Pb4SiGe3C8 (I-4m2)

This crystal was modelled from SnSiC2 (P-4m2; itself made from SiC by substitution) by replacing Sn by Pb, then replacing 75% of the Si by Ge in an ordered pattern.

Quantum ESPRESSO relaxed the cell in PBE, with GBRV 1.5 ultrasoft PBE pseudopotentials, cutoffs of 40 Ry for the orbitals and 320 Ry for the density, and Gaussian smearing of 0.02 eV. That geometry also served for the hybrid HSE06@PBE (GPAW). A copy was also relaxed with the machine-learned potential PET-OMat-S.

Computing times, on virtual CPUs of a shared server
Method | k-points | One run
PBE (Quantum ESPRESSO) | 5×5×5 | 3 min on 4 CPUs
r2SCAN (VASP) | 5×5×5 | not given
HSE06@PBE (GPAW) | 3×3×3 | not given
PET-OMat-S | n/a | under 1 s on 1 CPU
One run is the wall time to compute the 16-atom cell from scratch, at fixed geometry with those k-points, plus any analysis of its bands, orbitals and charges, which differs between methods.

Spin-orbit coupling is left out of the properties listed below, though the crystal holds Pb. The formation energy's elemental references include diamond-cubic C.

The crystal is tetragonal (I-4m2). Its primitive cell in POSCAR format:
Pb4SiGe3C8
1.0
6.9135 0 0
0 -6.9135 0
3.4568 -3.4568 -4.9972
C Ge Si Pb
8 3 1 4
Direct
0.6398 0.3983 0.2034
0.6444 0.8941 0.2119
0.1568 0.3983 0.2034
0.1438 0.8941 0.2119
0.1059 0.8562 0.7881
0.1059 0.3556 0.7881
0.6017 0.8432 0.7966
0.6017 0.3602 0.7966
0 0 0
0.0008 0.5008 0.9984
0.4992 0.9992 0.0016
0.5 0.5 0
0.5003 0.0003 0.5
0.5003 0.4997 0.5
0.9997 0.0003 0.5
0.9997 0.4997 0.5

At 0 K, PET-OMat-S finds no imaginary vibration at the zone centre. In PBE it is unstable against its elements.

Method | Band gap (eV) | Formation energy (eV/atom) | Volume per atom (Å³) | Bulk modulus (GPa)
PBE | 0.48 | 0.935 | 14.93 | n/a
HSE06@PBE | 1.18 | n/a | n/a | n/a
PET-OMat-S | n/a | 0.947 | 14.96 | 126

In PBE the gap is direct in this ordered cell; the valence edge is mainly C p; the conduction edge is mainly C s and Pb s.